Crystal record: C5H4N2O3Se2 (P-1)

This crystal was derived from C5H4N2O3S2 (P-1) by replacing S by Se.

Structure relaxed by HSE06+D3 in the program VASP. Relaxed separately: r2SCAN+D3(BJ) (our DFT code).

Computing times, on virtual CPUs of a shared AMD EPYC server
Method | k-points | One run
HSE06+D3 (VASP) | 3×2×2 | not given
r2SCAN+D3(BJ) (our DFT code) | 4×3×3 | 1.9 min on 1 CPU
r2SCAN+D4 (VASP) | 4×3×3 | not given
mTASK (VASP) | 4×3×3 | not given
r2SCAN0 (VASP) | 3×2×2 | not given
One run is the wall time to compute the 32-atom cell from scratch, at fixed geometry with those k-points, plus any analysis of its bands, orbitals and charges, which differs between methods. Semilocal runs correct the energies, forces and stresses of HSE06+D3 (VASP) for a coarse k-mesh, and a single run's time leaves them out.

The formation energy's elemental references include diamond-cubic C. HSE06+D3 (VASP): In tests on layered crystals, this functional mostly had a layer's own lattice within 1%, but put the layers 2 to 3% too far apart. The HSE06+D3 k-mesh is coarse, which can put its gap about 0.05 eV off.

The crystal is triclinic, P-1 (No. 2), with a = 5.976 Å, b = 7.545 Å, c = 9.450 Å, α = 104.8°, β = 97.6°, γ = 105.8°. Its sites are H 2i (0.171, 0.133, 0.493), 2i (0.279, 0.390, 0.549), 2i (0.431, 0.019, 0.299), 2i (0.396, 0.006, 0.833); C 2i (0.007, 0.269, 0.637), 2i (0.012, 0.541, 0.274), 2i (0.107, 0.646, 0.744), 2i (0.683, 0.270, 0.316), 2i (0.244, 0.340, 0.087); N 2i (0.168, 0.264, 0.556), 2i (0.570, 0.079, 0.257); O 2i (0.142, 0.880, 0.356), 2i (0.616, 0.368, 0.417), 2i (0.369, 0.287, 0.006); Se 2i (0.266, 0.601, 0.178), 2i (0.009, 0.165, 0.147).

At 0 K, rVV10 in our DFT code finds no imaginary vibration at the zone centre.

Method | Band gap (eV) | Formation energy (eV/atom) | Volume per atom (Å³) | Harmonic-mean electron mass (m_e)
HSE06+D3 | 3.16 | n/a | 12.09 | 2.754
r2SCAN+D3(BJ) | 2.27 | −0.361 | 11.65 | 2.479

In HSE06+D3 the gap is indirect; the valence edge is mainly Se p, C p and O p. r2SCAN0 typically makes a semiconductor's gap 0.7 eV too wide. The hybrid r2SCAN0 in the program VASP disagrees on the band gap, giving 4.01 eV. The machine-learned potential MACE-MPA-0+D3(BJ) has no result, as it relaxes the parent to another structure.